Relaxed structures: ScTaCr4

One point defect at a time was put into ScTaCr4: Sc vacancy; Cr vacancy. The perfect cell has 24 atoms. Its lattice was held, and the atoms relaxed.

ScTaCr4 (F-43m), relaxed in PBEsol (our DFT code):
{"group": "F-43m", "cell": {"a": 6.913}, "sites": [["Cr", "16e", 0.125, 0.125, 0.625], ["Sc", "4a", 0, 0, 0], ["Ta", "4c", 0.25, 0.25, 0.25]]}

ScTaCr4 (F-43m), relaxed in mBEEF (VASP):
{"group": "F-43m", "cell": {"a": 6.894}, "sites": [["Cr", "16e", 0.1249, 0.1249, 0.6249], ["Sc", "4a", 0, 0, 0], ["Ta", "4c", 0.25, 0.25, 0.25]]}

A neutral Sc vacancy in ScTaCr4 (F-43m), 24-atom cell, relaxed in r2SCAN (our DFT code):
{"group": "P-43m", "cell": {"a": 6.959}, "sites": [["Cr", "4e", 0.3737, 0.3737, 0.6263], ["Cr", "12i", 0.1237, 0.1237, 0.629], ["Sc", "3c", 0, 0.5, 0.5], ["Ta", "4e", 0.2468, 0.2468, 0.2468]]}

A neutral Sc vacancy in ScTaCr4 (F-43m), 24-atom cell, relaxed in PBEsol (our DFT code):
{"group": "P-43m", "cell": {"a": 6.913}, "sites": [["Cr", "4e", 0.3741, 0.3741, 0.6259], ["Cr", "12i", 0.1237, 0.1237, 0.6287], ["Sc", "3c", 0, 0.5, 0.5], ["Ta", "4e", 0.2465, 0.2465, 0.2465]]}

A neutral Sc vacancy in ScTaCr4 (F-43m), 24-atom cell, relaxed in mBEEF (VASP):
{"group": "P-43m", "cell": {"a": 6.894}, "sites": [["Cr", "4e", 0.3738, 0.3738, 0.6262], ["Cr", "12i", 0.123, 0.123, 0.6295], ["Sc", "3c", 0, 0.5, 0.5], ["Ta", "4e", 0.2449, 0.2449, 0.2449]]}

A neutral Cr vacancy in ScTaCr4 (F-43m), 24-atom cell, relaxed in r2SCAN (our DFT code):
{"group": "R3m", "cell": {"a": 9.842, "c": 12.054}, "sites": [["Cr", "9b", 0.0009, 0.5005, 0.3737], ["Cr", "9b", 0.079, 0.1581, 0.54], ["Cr", "9b", 0.1606, 0.0803, 0.2096], ["Cr", "18c", 0.0822, 0.4151, 0.5414], ["Sc", "3a", 0, 0, 0.9982], ["Sc", "9b", 0.0007, 0.5003, 0.0014], ["Ta", "3a", 0, 0, 0.7481], ["Ta", "9b", 0.0116, 0.5058, 0.752]]}

A neutral Cr vacancy in ScTaCr4 (F-43m), 24-atom cell, relaxed in PBEsol (our DFT code):
{"group": "R3m", "cell": {"a": 9.776, "c": 11.973}, "sites": [["Cr", "9b", 0.001, 0.5005, 0.374], ["Cr", "9b", 0.0792, 0.1584, 0.539], ["Cr", "9b", 0.1611, 0.0806, 0.2109], ["Cr", "18c", 0.0822, 0.4149, 0.5413], ["Sc", "3a", 0, 0, 0.9987], ["Sc", "9b", 0.0001, 0.5, 0.0012], ["Ta", "3a", 0, 0, 0.7483], ["Ta", "9b", 0.0108, 0.5054, 0.7516]]}

A neutral Cr vacancy in ScTaCr4 (F-43m), 24-atom cell, relaxed in mBEEF (VASP):
{"group": "R3m", "cell": {"a": 9.749, "c": 11.94}, "sites": [["Cr", "9b", 0.0013, 0.5006, 0.3736], ["Cr", "9b", 0.0784, 0.1567, 0.5401], ["Cr", "9b", 0.161, 0.0805, 0.2099], ["Cr", "18c", 0.0823, 0.4154, 0.5412], ["Sc", "3a", 0, 0, 0.9994], ["Sc", "9b", 0.0014, 0.5007, 0.001], ["Ta", "3a", 0, 0, 0.7481], ["Ta", "9b", 0.0116, 0.5058, 0.7522]]}
